Crystal record: ZnIn2GeO6 (P4/mmm)

The starting structure is that of LaAlO3 (Pm-3m), with Al replaced by equal parts of Zn and Ge and La replaced by In in one ordered arrangement.

The geometry is from r2SCAN (VASP, 520 eV cutoff) under symmetry constraints. Values from PBEsol (VASP) and the machine-learned potential MACE-MPA-0 follow a separate relaxation.

Computing times, on virtual CPUs of a shared Intel Xeon server
Method | k-points | One run
r2SCAN (VASP) | 9×9×5 | not given
r2SCAN (GPAW) | 9×9×5 | 2.6 min on 8 CPUs
PBEsol (VASP) | 9×9×5 | not given
LAK (VASP) | 9×9×5 | not given
MACE-MPA-0 | n/a | under 1 s on 1 CPU
One run is the wall time to compute the 10-atom cell from scratch, at fixed geometry with those k-points, plus any analysis of its bands, orbitals and charges, which differs between methods.

A machine-learned potential finds that this structure, once disturbed, distorts and gains at least 498 meV per atom. The density of states is a broadened average over interpolated bands, and can be 20% or more from the value at the Fermi level itself.

The crystal is tetragonal (P4/mmm). Its primitive cell in extended XYZ format, in Å:
10
Lattice="3.7473 0 0 0 3.7473 0 0 0 7.757" pbc="T T T"
O 1.874 0 0
O 0 1.874 0
O 0 0 1.824
O 1.874 0 3.879
O 0 1.874 3.879
O 0 0 5.933
Zn 0 0 3.879
Ge 0 0 0
In 1.874 1.874 2.104
In 1.874 1.874 5.653

At 0 K, MACE-MPA-0 finds it unstable, with imaginary vibration at the zone centre (down to 290i cm⁻¹).

Property | r2SCAN | PBEsol | MACE-MPA-0
Formation energy (eV/atom) | −1.180 | −1.067 | −1.119
Volume per atom (Å³) | 10.89 | 10.91 | 11.35
Density of states at E_F (states/eV per atom) | 0.13 | 0.18 | n/a

It has no band gap in r2SCAN, and the states at the Fermi level are mainly O p, In s and Zn d.